VMn2O6 (Cmce)

The starting structure is that of Bi2MoO6 (Cmce), with Bi replaced by Mn, and Mo replaced by V.

Method
VASP relaxed the atoms and the lattice in PBE+U, with PBE PAW potentials (O, V_pv, Mn_pv), a 520 eV cutoff, Gaussian smearing of 0.05 eV, U = 3.25 eV on V d, U = 3.9 eV on Mn d and 5×5×5 k-points along the computed cell's own vectors. r2SCAN was run once at that geometry, with no U, from the same starting spins. The spins are collinear and spin–orbit coupling is left out, so no moment has an orbital part. An atom's moment is the part within a sphere round it, so the atoms' moments needn't add up to the cell's. In a test, such moments on V to Ni lay typically 0.2 to 0.4 μB from measured ordered moments. In a test, a search of spin orders like the one below ended with antiparallel spins for three in four known antiferromagnets, and with parallel ones for seven in eight ferromagnets.

Computing times, on virtual CPUs of a shared server
Method | k-points | Work | Runs | Total CPU time
PBE+U (VASP) | 5×5×5 | 1 cell of 18 atoms, relaxed | 6 | 4.4 h
r2SCAN (VASP) | 5×5×5 | 1 cell of 18 atoms, fixed geometry | 1 | 90 min
A total includes any relaxation, mostly from another method's geometry, and further runs for band edges, spin states, other properties or references, whose cells and meshes can differ.

A machine-learned potential finds that the relaxed structure, once disturbed, distorts and gains about 256 meV per atom or more. In a metal, r2SCAN tends to overstate moments. The PBE+U formation energy is against the pure elements, each relaxed by the same method but with no U on V or Mn. It includes the fitted corrections of Wang et al. (2021) that the Materials Project uses: −0.687 eV for each O, −1.700 eV for each V and −1.668 eV for each Mn. In a test on known compounds, such values lay typically 0.05 eV per atom from measured enthalpies, and over 0.18 in one case of ten. It doesn't show whether the crystal is stable against other compounds.

Structure
The crystal is orthorhombic (Cmce). Its 18-atom cell in extended XYZ format, in Å:
18
Lattice="2.6041 -7.3476 0 2.6041 7.3476 0 0 0 4.836" pbc="T T T"
O 2.604 -5.932 1.042
O 2.604 -1.416 3.46
O 3.906 -3.611 1.209
O 3.906 -0.925 1.209
O 1.302 3.611 3.627
O 3.906 0.925 3.627
O 2.604 1.416 1.376
O 1.302 0.925 3.627
O 1.302 -0.925 1.209
O 2.604 5.932 3.794
O 3.906 3.611 3.627
O 1.302 -3.611 1.209
V 0 0 0
V 2.604 0 2.418
Mn 2.604 4.805 2.305
Mn 2.604 -4.805 2.531
Mn 2.604 2.542 4.724
Mn 2.604 -2.542 0.113

Spin moments in μB, in the same order of atoms:
PBE+U: −0.19 −0.19 −0.41 −0.14 −0.41 −0.14 −0.19 −0.14 −0.14 −0.19 −0.41 −0.41 0.38 0.38 4.00 4.00 4.00 4.00
r2SCAN: −0.10 −0.10 −0.29 −0.09 −0.29 −0.09 −0.10 −0.09 −0.09 −0.10 −0.29 −0.29 0.37 0.37 3.71 3.71 3.71 3.71

Results
Property | Method and value
Net spin moment of the 18-atom cell | PBE+U gives 14.00 μB, r2SCAN gives 14.00 μB
Formation energy | PBE+U gives −1.770 eV/atom
Volume | PBE+U gives 10.28 Å³ per atom

In PBE+U the state given has antiparallel spins that don't cancel, and no gap or one of under 0.1 eV. Its spins started with sizes of 3 μB on V and 5 μB on Mn. The crystal was first relaxed from a start with parallel spins, and two other patterns of signs were then tried at that geometry. The first state is the one given. The nearest other had antiparallel spins that cancel, and lay 168 meV per atom of Mn or V above it. An order that wasn't tried may lie lower. The relaxation kept the symmetry of the atoms and their starting spins. Any distortions of under 0.02 Å were then averaged out.